Monoclinic Be3MgO4 from first principles

This crystal was derived from Be3ZnO4 (Pm; itself made from BeO by substitution) by replacing Zn by Mg.

Method
VASP relaxed the cell in PBEsol, with PBE PAW potentials (Be, O, Mg), a 520 eV cutoff, Gaussian smearing of 0.02 eV. That geometry also served for G0W0@PBE (VASP). A copy was also relaxed with the machine-learned potential MACE-MPA-0.

Computing times, on virtual CPUs of a shared server
Method | k-points | One run
PBEsol (VASP) | 6×10×6 | not given
rSCAN (GPAW) | 6×10×6 | 3.9 min on 4 CPUs
HSE06@PBE (GPAW) | 3×5×3 | 84 s on 2 CPUs
G0W0@PBE (VASP) | 3×5×3 | not given
MACE-MPA-0 | n/a | under 1 s on 1 CPU
One run is the wall time to compute the 8-atom cell from scratch, at fixed geometry with those k-points, plus any analysis of its bands, orbitals and charges, which differs between methods.

The G0W0@PBE gap is rough, as its k-mesh is coarse.

Properties
Property | Method and value
Band gap (eV) | PBEsol gives 5.44, G0W0@PBE gives 8.21
Formation energy (eV/atom) | PBEsol gives −2.700, MACE-MPA-0 gives −2.744
Volume per atom (Å³) | PBEsol gives 8.05, MACE-MPA-0 gives 8.29
Mean static permittivity | PBEsol gives 8.0

In PBEsol the gap is nearly direct; the valence edge is mainly O p; the conduction edge is mainly O s and Be s.

Stability
At 0 K, PBEsol finds no imaginary vibration at the zone centre.

Structure
{"space_group": "Pm (No. 6)", "abc_angstrom": [4.542, 2.834, 5.006], "angles": [90, 90.15, 90], "sites": [["Be", "1b", 0.0091, 0.5, 0.6628], ["Be", "1a", 0.4982, 0, 0.8224], ["Be", "1b", 0.4902, 0.5, 0.3446], ["O", "1b", 0.6337, 0.5, 0.6687], ["O", "1a", 0.1351, 0, 0.8023], ["O", "1a", 0.5772, 0, 0.1638], ["O", "1b", 0.1411, 0.5, 0.3723], ["Mg", "1a", 0.0054, 0, 0.1631]]}